Relaxed structures: Na3SmBr6

The amount of I in Na3SmBr6 was varied, by putting it in place of one Br atom in cells of 20 and 10 atoms. In each cell the atoms and the lattice relaxed.

I substituting for Br in Na3SmBr6 (R-3), 8.33% I, spin-polarized, relaxed in PBEsol:
20
Lattice="-7.3798 -0.0121 -0.0391 3.6795 -6.4448 -0.0479 -3.6237 -2.0173 13.5308" pbc="T T T"
Na -3.666 -6.395 -0.063
Na 0.011 -4.246 0.475
Br -1.213 -6.681 1.537
Br -4.674 -4.108 1.542
Br -1.439 -1.975 1.582
Sm -3.678 -2.131 3.324
Br 1.041 -6.627 5.087
Br -2.484 -4.02 5.089
Br -5.932 -2.239 5.08
Na -3.671 -6.422 6.211
Na 0.03 -4.349 6.575
Na -3.783 -2.148 7.171
Br -1.445 -6.274 8.288
Br -4.933 -4.581 8.279
I -8.384 -2.149 8.558
Sm -3.594 -6.246 10.153
Br -2.365 -8.104 11.919
Br -5.83 -6.371 11.903
Br -2.609 -4.237 11.896
Na -7.291 -4.096 12.995

I substituting for Br in Na3SmBr6 (R-3), 16.7% I, spin-polarized, relaxed in PBEsol:
10
Lattice="7.3932 0.0244 0.0857 -3.6757 6.5009 0.0914 0.0623 -4.2036 6.7387" pbc="T T T"
Na 3.599 2.176 0.548
Br 2.448 -0.294 1.596
Br 2.262 4.507 1.689
I -1.01 2.177 1.873
Sm 3.779 -1.994 3.446
Br 1.521 -2.095 5.195
Br 4.81 -0.029 5.234
Br 1.306 2.627 5.305
Na 0.094 0.182 6.333
Na 3.82 2.262 6.773
